Computed properties of CaCdPd5Zn5 (P3m1)

CaCdPd5Zn5 was built from Ca2Ni5Zn5 (P-3m1; itself made from CaCu5 by substitution) by replacing 50% of the Ca by Cd in an ordered pattern, then replacing Ni by Pd.

We optimised the atoms and lattice with plane-wave PBEsol, keeping the symmetry. For comparison we relaxed it with the machine-learned potential MACE-MPA-0.

Computing times, on virtual CPUs of a shared Intel Xeon (Granite Rapids) server
Method | k-points | One run
PBEsol | 7×7×4 | 83 s on 1 CPU
r2SCAN | 7×7×4 | 1.9 min on 1 CPU
MACE-MPA-0 | n/a | under 1 s on 1 CPU
One run is the wall time to compute the 12-atom cell from scratch, at fixed geometry with those k-points, plus any analysis of its bands, orbitals and charges, which differs between methods.

The density of states is a broadened average over interpolated bands, and can be 20% or more from the value at the Fermi level itself.

The crystal is trigonal (P3m1). Its primitive cell in POSCAR format:
CaCdPd5Zn5
1.0
5.2262 0 0
-2.6131 4.526 0
0 0 8.6063
Cd Ca Pd Zn
1 1 5 5
Direct
0 0 0.6855
0 0 0.3035
0.3333 0.6667 0.7672
0.6667 0.3333 0.2349
0.4999 0.9998 0.5021
0.4999 0.5001 0.5021
0.0002 0.5001 0.5021
0.6667 0.3333 0.7462
0.5001 0.0002 0.0002
0.5001 0.4999 0.0002
0.9998 0.4999 0.0002
0.3333 0.6667 0.2559

Method | Formation energy (eV/atom) | Volume per atom (Å³) | Density of states within 0.4 eV of E_F (states/eV per atom)
PBEsol | −0.324 | 16.96 | 0.43
MACE-MPA-0 | −0.364 | 18.02 | n/a

It has no band gap in PBEsol.

At 0 K, MACE-MPA-0 finds a vibration that is very soft or unstable.